Relaxed structures: PtNi3

In PtNi3, one Pt atom in 8 was replaced by Al, Fe or Ga. All runs used one cell of 32 atoms, in which the atoms and the lattice relaxed.

Al substituting for Pt in PtNi3 (Pm-3m), 1 in 8, spin-polarized, relaxed in r2SCAN:
{"group": "Pm-3m", "cell": {"a": 7.229}, "sites": [["Al", "1a", 0, 0, 0], ["Ni", "12i", 0, 0.2477, 0.2477], ["Ni", "12j", 0.2499, 0.2499, 0.5], ["Pt", "1b", 0.5, 0.5, 0.5], ["Pt", "3c", 0, 0.5, 0.5], ["Pt", "3d", 0, 0, 0.5]]}

Al substituting for Pt in PtNi3 (Pm-3m), 1 in 8, spin-polarized, relaxed in PBEsol:
{"group": "Pm-3m", "cell": {"a": 7.182}, "sites": [["Al", "1a", 0, 0, 0], ["Ni", "12i", 0, 0.2476, 0.2476], ["Ni", "12j", 0.2497, 0.2497, 0.5], ["Pt", "1b", 0.5, 0.5, 0.5], ["Pt", "3c", 0, 0.5, 0.5], ["Pt", "3d", 0, 0, 0.5]]}

Fe substituting for Pt in PtNi3 (Pm-3m), 1 in 8, spin-polarized, relaxed in r2SCAN:
{"group": "Pm-3m", "cell": {"a": 7.225}, "sites": [["Fe", "1a", 0, 0, 0], ["Ni", "12i", 0, 0.2461, 0.2461], ["Ni", "12j", 0.2498, 0.2498, 0.5], ["Pt", "1b", 0.5, 0.5, 0.5], ["Pt", "3c", 0, 0.5, 0.5], ["Pt", "3d", 0, 0, 0.5]]}

Fe substituting for Pt in PtNi3 (Pm-3m), 1 in 8, spin-polarized, relaxed in PBEsol:
{"group": "Pm-3m", "cell": {"a": 7.176}, "sites": [["Fe", "1a", 0, 0, 0], ["Ni", "12i", 0, 0.2456, 0.2456], ["Ni", "12j", 0.2494, 0.2494, 0.5], ["Pt", "1b", 0.5, 0.5, 0.5], ["Pt", "3c", 0, 0.5, 0.5], ["Pt", "3d", 0, 0, 0.5]]}

Ga substituting for Pt in PtNi3 (Pm-3m), 1 in 8, spin-polarized, relaxed in r2SCAN:
{"group": "Pm-3m", "cell": {"a": 7.233}, "sites": [["Ga", "1a", 0, 0, 0], ["Ni", "12i", 0, 0.2483, 0.2483], ["Ni", "12j", 0.25, 0.25, 0.5], ["Pt", "1b", 0.5, 0.5, 0.5], ["Pt", "3c", 0, 0.5, 0.5], ["Pt", "3d", 0, 0, 0.5]]}

Ga substituting for Pt in PtNi3 (Pm-3m), 1 in 8, spin-polarized, relaxed in PBEsol:
{"group": "Pm-3m", "cell": {"a": 7.184}, "sites": [["Ga", "1a", 0, 0, 0], ["Ni", "12i", 0, 0.2481, 0.2481], ["Ni", "12j", 0.2498, 0.2498, 0.5], ["Pt", "1b", 0.5, 0.5, 0.5], ["Pt", "3c", 0, 0.5, 0.5], ["Pt", "3d", 0, 0, 0.5]]}
